Computed properties of BaYNO (P4/mmm)

This crystal was modelled from CaYNO (P4/mmm) by replacing Ca by Ba.

We optimised the atoms and lattice with plane-wave HSE06 in VASP, keeping the symmetry. For comparison we relaxed it with r2SCAN (VASP) and the machine-learned potential MACE-MPA-0.

Computing times, on virtual CPUs of a shared Intel Xeon server
Method | k-points | One run
HSE06 (VASP) | 7×7×5 | 12 min on 16 CPUs
r2SCAN (VASP) | 11×11×7 | 1.9 min on 1 CPU
SCAN (VASP) | 11×11×7 | 3.1 min on 1 CPU
TM (VASP) | 11×11×7 | 3.6 min on 2 CPUs
HSE12s (VASP) | 6×6×4 | 9 min on 12 CPUs
MACE-MPA-0 | n/a | under 1 s on 1 CPU
One run is the wall time to compute the 4-atom cell from scratch, at fixed geometry with those k-points, plus any analysis of its bands, orbitals and charges, which differs between methods. Semilocal runs correct the energies, forces and stresses of HSE06 (VASP) for a coarse k-mesh, and a single run's time leaves them out.

A machine-learned potential finds that this structure, once disturbed, distorts and gains at least 259 meV per atom.

The crystal is tetragonal (P4/mmm). Its primitive cell in POSCAR format:
BaYNO
1.0
3.6151 0 0
0 3.6151 0
0 0 5.4878
N O Ba Y
1 1 1 1
Direct
0 0 0.5
0.5 0.5 0
0 0 0
0.5 0.5 0.5

Ba has 2 N at 2.74 and 4 O at 2.56 Å; Y has 4 N at 2.56 and 2 O at 2.74 Å.

Property | Method and value
Band gap (eV) | HSE06 gives 0.92, r2SCAN gives 0.34
Formation energy (eV/atom) | HSE06 gives −1.855, r2SCAN gives −2.027, MACE-MPA-0 gives −1.774
Volume per atom (Å³) | HSE06 gives 17.93, r2SCAN gives 18.10, MACE-MPA-0 gives 18.45
Bulk modulus (GPa) | MACE-MPA-0 gives 100
Harmonic-mean electron mass (m_e) | r2SCAN gives 0.301
Harmonic-mean hole mass (m_e) | r2SCAN gives 0.26

TM typically makes a semiconductor's gap 1.0 eV too narrow. TM in the program VASP disagrees on the band gap, giving 0.00 eV. Local-orbital LDA in the program SIESTA disagrees on the band gap, giving 0.00 eV.

At 0 K, PBEsol in the program Quantum ESPRESSO finds it unstable, with imaginary vibration at the zone centre (down to 332i cm⁻¹).